Relaxed structures: AgPb

The outermost plane of Ag on both faces of a (110) film of AgPb was replaced by Li, Au or Hg. The film has 10 atoms in its cell. They relaxed, at the in-plane lattice that an earlier step gave it.

A (110) film of AgPb, about 13 Å thick, relaxed in PBE (Quantum ESPRESSO):
10
Lattice="3.6623 0 0 0 5.1793 0 0 0 23.3545" pbc="T T F"
Pb 1.831 2.59 6.406
Ag 0 0 6.705
Ag 0 2.59 8.93
Pb 1.831 0 9.173
Ag 0 0 11.677
Pb 1.831 2.59 11.677
Pb 1.831 0 14.182
Ag 0 2.59 14.424
Ag 0 0 16.65
Pb 1.831 2.59 16.948

A (110) film of AgPb, about 13 Å thick, with Li for the outermost Ag, relaxed in PBE (Quantum ESPRESSO):
10
Lattice="3.6623 0 0 0 5.1793 0 0 0 23.5413" pbc="T T F"
Li 0 0 6.786
Pb 1.831 2.59 6.756
Pb 1.831 0 9.24
Ag 0 2.59 9.168
Ag 0 0 11.771
Pb 1.831 2.59 11.771
Pb 1.831 0 14.301
Ag 0 2.59 14.373
Li 0 0 16.756
Pb 1.831 2.59 16.785

A (110) film of AgPb, about 13 Å thick, with Au for the outermost Ag, relaxed in PBE (Quantum ESPRESSO):
10
Lattice="3.6623 0 0 0 5.1793 0 0 0 23.5413" pbc="T T F"
Pb 1.831 2.59 6.463
Au 0 0 6.838
Ag 0 2.59 9.034
Pb 1.831 0 9.256
Ag 0 0 11.771
Pb 1.831 2.59 11.771
Pb 1.831 0 14.285
Ag 0 2.59 14.507
Au 0 0 16.703
Pb 1.831 2.59 17.078

A (110) film of AgPb, about 13 Å thick, with Hg for the outermost Ag, relaxed in PBE (Quantum ESPRESSO):
10
Lattice="3.6623 0 0 0 5.1793 0 0 0 23.5413" pbc="T T F"
Hg 0 0 6.064
Pb 1.831 2.59 6.715
Pb 1.831 0 9.193
Ag 0 2.59 9.218
Ag 0 0 11.771
Pb 1.831 2.59 11.771
Pb 1.831 0 14.349
Ag 0 2.59 14.324
Pb 1.831 2.59 16.827
Hg 0 0 17.477
